Relaxed structures: GaB2N2P

In GaB2N2P, every Ga atom was replaced by Al or In. Each began in the structure of GaB2N2P, and the atoms and the lattice relaxed within its symmetry.

GaB2N2P (P3m1), unstable to distortion according to a learned potential, relaxed in r2SCAN+D3(BJ) (VASP):
{"group": "P3m1", "cell": {"a": 2.571, "c": 9.814}, "sites": [["B", "1a", 0, 0, 0.4113], ["B", "1c", "2/3", "1/3", 0.6245], ["Ga", "1b", "1/3", "2/3", 0.8801], ["N", "1b", "1/3", "2/3", 0.6725], ["N", "1c", "2/3", "1/3", 0.4604], ["P", "1a", 0, 0, 0.2013]]}

GaB2N2P (P3m1), unstable to distortion according to a learned potential, relaxed in rev-vdW-DF2 (VASP):
{"group": "P3m1", "cell": {"a": 2.586, "c": 9.851}, "sites": [["B", "1a", 0, 0, 0.4114], ["B", "1c", "2/3", "1/3", 0.6245], ["Ga", "1b", "1/3", "2/3", 0.8811], ["N", "1b", "1/3", "2/3", 0.672], ["N", "1c", "2/3", "1/3", 0.4602], ["P", "1a", 0, 0, 0.2008]]}

GaB2N2P (P3m1), unstable to distortion according to a learned potential, relaxed in r2SCAN+D4 (VASP):
{"group": "P3m1", "cell": {"a": 2.572, "c": 9.845}, "sites": [["B", "1a", 0, 0, 0.4117], ["B", "1c", "2/3", "1/3", 0.6242], ["Ga", "1b", "1/3", "2/3", 0.8792], ["N", "1b", "1/3", "2/3", 0.6721], ["N", "1c", "2/3", "1/3", 0.4606], ["P", "1a", 0, 0, 0.2022]]}

AlB2N2P (P3m1), unstable to distortion according to a learned potential, relaxed in r2SCAN+D3(BJ) (VASP):
{"group": "P3m1", "cell": {"a": 2.583, "c": 9.42}, "sites": [["Al", "1b", "1/3", "2/3", 0.8891], ["B", "1a", 0, 0, 0.407], ["B", "1c", "2/3", "1/3", 0.6287], ["N", "1b", "1/3", "2/3", 0.6794], ["N", "1c", "2/3", "1/3", 0.4574], ["P", "1a", 0, 0, 0.1883]]}

AlB2N2P (P3m1), unstable to distortion according to a learned potential, relaxed in rev-vdW-DF2 (VASP):
{"group": "P3m1", "cell": {"a": 2.597, "c": 9.473}, "sites": [["Al", "1b", "1/3", "2/3", 0.8892], ["B", "1a", 0, 0, 0.4074], ["B", "1c", "2/3", "1/3", 0.6285], ["N", "1b", "1/3", "2/3", 0.6788], ["N", "1c", "2/3", "1/3", 0.4575], ["P", "1a", 0, 0, 0.1886]]}

AlB2N2P (P3m1), unstable to distortion according to a learned potential, relaxed in r2SCAN+D4 (VASP):
{"group": "P3m1", "cell": {"a": 2.586, "c": 9.439}, "sites": [["Al", "1b", "1/3", "2/3", 0.8889], ["B", "1a", 0, 0, 0.4071], ["B", "1c", "2/3", "1/3", 0.6285], ["N", "1b", "1/3", "2/3", 0.6793], ["N", "1c", "2/3", "1/3", 0.4575], ["P", "1a", 0, 0, 0.1888]]}

InB2N2P (P3m1), unstable to distortion according to a learned potential, relaxed in r2SCAN+D3(BJ) (VASP):
{"group": "P3m1", "cell": {"a": 2.658, "c": 9.938}, "sites": [["B", "1a", 0, 0, 0.4098], ["B", "1c", "2/3", "1/3", 0.6194], ["In", "1b", "1/3", "2/3", 0.8931], ["N", "1b", "1/3", "2/3", 0.6656], ["N", "1c", "2/3", "1/3", 0.4579], ["P", "1a", 0, 0, 0.2042]]}

InB2N2P (P3m1), unstable to distortion according to a learned potential, relaxed in rev-vdW-DF2 (VASP):
{"group": "P3m1", "cell": {"a": 2.671, "c": 9.996}, "sites": [["B", "1a", 0, 0, 0.4102], ["B", "1c", "2/3", "1/3", 0.6194], ["In", "1b", "1/3", "2/3", 0.893], ["N", "1b", "1/3", "2/3", 0.6649], ["N", "1c", "2/3", "1/3", 0.458], ["P", "1a", 0, 0, 0.2045]]}

InB2N2P (P3m1), unstable to distortion according to a learned potential, relaxed in r2SCAN+D4 (VASP):
{"group": "P3m1", "cell": {"a": 2.66, "c": 9.96}, "sites": [["B", "1a", 0, 0, 0.41], ["B", "1c", "2/3", "1/3", 0.6192], ["In", "1b", "1/3", "2/3", 0.8926], ["N", "1b", "1/3", "2/3", 0.6654], ["N", "1c", "2/3", "1/3", 0.4581], ["P", "1a", 0, 0, 0.2048]]}
